Ga4Se3Te3 (Pm)

This crystal was derived from Sb4Se3Te3 (Pm; itself made from Sb2Se3 by substitution) by replacing Sb by Bi, then replacing Bi by Ga.

We optimised the atoms and lattice with plane-wave PBEsol, keeping the symmetry. We then ran the hybrid HSE06 on the result. For comparison we relaxed it with the machine-learned potential PET-OMAD-S.

Computing times, on virtual CPUs of a shared Intel Xeon (Granite Rapids) server
Method | k-points | One run
PBEsol | 3×8×3 | 3.5 min on 6 CPUs
r2SCAN | 3×8×3 | 8.7 min on 2 CPUs
HSE06 | 2×5×2 | 14 min on 8 CPUs
PET-OMAD-S | n/a | under 1 s on 1 CPU
One run is the wall time to compute the 20-atom cell from scratch, at fixed geometry with those k-points, plus any analysis of its bands, orbitals and charges, which differs between methods.

An atom moved by 2.6 Å as the cell relaxed, so its bonds may not be those that it was built with. The cell's proportions changed by 31% as it relaxed. A machine-learned potential finds that this structure, once disturbed, distorts and gains at least 33 meV per atom. Spin-orbit coupling is left out of the properties listed below, though the crystal holds Te.

The crystal is monoclinic (Pm). Its primitive cell in POSCAR format:
Ga4Se3Te3
1.0
10.3724 0 -0.0012
0 3.8507 0
-0.1325 0 14.0378
Se Ga Te
6 8 6
Direct
0.2645 0.5 0.5891
0.4759 0 0.4117
0.9217 0.5 0.1551
0.5782 0.5 0.6528
0.7923 0.5 0.4002
0.7078 0.5 0.8998
0.0576 0 0.0833
0.1997 0.5 0.9108
0.3058 0.5 0.4185
0.4356 0 0.5837
0.719 0.5 0.0768
0.5615 0 0.9253
0.939 0 0.4274
0.7812 0.5 0.5771
0.0075 0 0.8975
0.2497 0.5 0.0954
0.3506 0 0.8269
0.1513 0 0.3336
0.9451 0 0.6184
0.556 0 0.1166

At 0 K, PET-OMAD-S finds a vibration that is very soft or unstable.

Property | Method and value
Band gap (eV) | PBEsol gives 0.02, HSE06 gives 0.60
Formation energy (eV/atom) | PBEsol gives −0.334, PET-OMAD-S gives −0.340
Volume per atom (Å³) | PBEsol gives 28.03, PET-OMAD-S gives 27.82